Computed properties of Ti3Hf2C2N3 (I4/mmm)

The starting structure is that of TiN (Fm-3m), with 2/5 of the Ti replaced by Hf and 2/5 of the N replaced by C in one ordered arrangement.

Method
Structure relaxed by PBE in the program VASP. Relaxed separately: the machine-learned potential MACE-MPA-0.

Computing times, on virtual CPUs of a shared server
Method | k-points | One run
PBE (VASP) | 10×10×10 | 2.9 min on 2 CPUs
SCAN (VASP) | 10×10×10 | 2.2 min on 8 CPUs
MACE-MPA-0 | n/a | under 1 s on 1 CPU
One run is the wall time to compute the 10-atom cell from scratch, at fixed geometry with those k-points, plus any analysis of its bands, orbitals and charges, which differs between methods.

The density of states is a broadened average over interpolated bands, and can be 20% or more from the value at the Fermi level itself. The formation energy's elemental references include diamond-cubic C.

Structure
The crystal is tetragonal (I4/mmm). Its primitive cell in POSCAR format:
Ti3Hf2C2N3
1.0
0 -3.1535 0
-3.1535 0 0
1.5767 -1.5767 -10.9411
C N Ti Hf
2 3 3 2
Direct
0.805 0.195 0.3899
0.195 0.805 0.6101
0.5949 0.4051 0.8101
0 0 0
0.4051 0.5949 0.1899
0.9037 0.0963 0.1926
0.0963 0.9037 0.8074
0.5 0.5 0
0.3037 0.6963 0.3926
0.6963 0.3037 0.6074

Stability
At 0 K, PBE finds no imaginary vibration at the zone centre.

Properties
Formation energy (eV/atom): PBE gives −1.381, MACE-MPA-0 gives −1.432
Bulk modulus (GPa): MACE-MPA-0 gives 275
Density of states within 0.4 eV of E_F (states/eV per atom): PBE gives 0.35